Relaxed structures: MgCdZn2S4

The amount of P in MgCdZn2S4 was varied, by putting it in place of one S atom (next to 1 Mg and 3 Zn) in cells of 32 and 8 atoms. In each cell the atoms and the lattice relaxed.

P substituting for S (next to 1 Mg and 3 Zn) in MgCdZn2S4 (R3m), 6.25% P, spin-polarized, relaxed in PBE (VASP):
{"group": "R3m", "cell": {"a": 7.922, "c": 39.503}, "sites": [["Cd", "3a", 0, 0, 0.4163], ["Cd", "9b", 0.1677, 0.3354, 0.7479], ["Mg", "3a", 0, 0, 0.5854], ["Mg", "9b", 0.167, 0.334, 0.9165], ["P", "3a", 0, 0, 0.522], ["S", "3a", 0, 0, 0.1085], ["S", "3a", 0, 0, 0.3515], ["S", "3a", 0, 0, 0.9378], ["S", "9b", 0.0003, 0.5002, 0.5203], ["S", "9b", 0.0034, 0.5017, 0.939], ["S", "9b", 0.167, 0.334, 0.6834], ["S", "9b", 0.1685, 0.337, 0.4416], ["Zn", "3a", 0, 0, 0.1685], ["Zn", "3a", 0, 0, 0.9975], ["Zn", "9b", 0.0027, 0.5013, 0.9983], ["Zn", "9b", 0.0076, 0.5038, 0.168]]}

P substituting for S (next to 1 Mg and 3 Zn) in MgCdZn2S4 (R3m), 25% P, spin-polarized, relaxed in PBE (VASP):
8
Lattice="-1.9631 3.4002 0 -1.9631 -3.4002 0 1.9631 1.1334 13.4794" pbc="T T T"
S -1.963 -1.133 0.71
Cd -1.963 -1.133 3.251
S 0 0 4.346
Zn 0 0 6.69
P 0 2.267 7.616
Mg 0 2.267 10.181
S -1.963 1.133 11.077
Zn -1.963 1.133 13.414
